Relaxed structures: VO2

Biaxial strain was applied to VO2 in the (110) plane. Positive strain is tensile. The atoms and the rest of the lattice relaxed, so that the only stress is the imposed one.

VO2 (P42/mnm), -2.4% biaxial strain in the (110) plane, spin-polarized, relaxed in PBEsol (Quantum ESPRESSO):
{"group": "Cmmm", "cell": {"a": 6.264, "b": 6.477, "c": 2.738}, "sites": [["O", "4h", 0.203, 0, 0.5], ["O", "4i", 0, 0.2966, 0], ["V", "2a", 0, 0, 0], ["V", "2c", 0, 0.5, 0.5]]}

VO2 (P42/mnm), -1.2% biaxial strain in the (110) plane, spin-polarized, relaxed in PBEsol (Quantum ESPRESSO):
{"group": "Cmmm", "cell": {"a": 6.341, "b": 6.447, "c": 2.772}, "sites": [["O", "4h", 0.202, 0, 0.5], ["O", "4i", 0, 0.2979, 0], ["V", "2a", 0, 0, 0], ["V", "2c", 0, 0.5, 0.5]]}

VO2 (P42/mnm), +1.2% biaxial strain in the (110) plane, spin-polarized, relaxed in PBEsol (Quantum ESPRESSO):
{"group": "Cmmm", "cell": {"a": 6.389, "b": 6.495, "c": 2.839}, "sites": [["O", "4g", 0.1999, 0.5, 0], ["O", "4j", 0, 0.1997, 0.5], ["V", "2a", 0, 0, 0], ["V", "2c", 0, 0.5, 0.5]]}

VO2 (P42/mnm), +2.4% biaxial strain in the (110) plane, spin-polarized, relaxed in PBEsol (Quantum ESPRESSO):
{"group": "Cmmm", "cell": {"a": 6.361, "b": 6.572, "c": 2.873}, "sites": [["O", "4g", 0.1988, 0.5, 0], ["O", "4j", 0, 0.1983, 0.5], ["V", "2a", 0, 0, 0], ["V", "2c", 0, 0.5, 0.5]]}

VO2 (P42/mnm), +2.4% biaxial strain in the (110) plane, other dimensions held, spin-polarized, relaxed in PBEsol (Quantum ESPRESSO):
{"group": "Cmmm", "cell": {"a": 6.418, "b": 6.572, "c": 2.873}, "sites": [["O", "4g", 0.1986, 0.5, 0], ["O", "4j", 0, 0.198, 0.5], ["V", "2a", 0, 0, 0], ["V", "2c", 0, 0.5, 0.5]]}
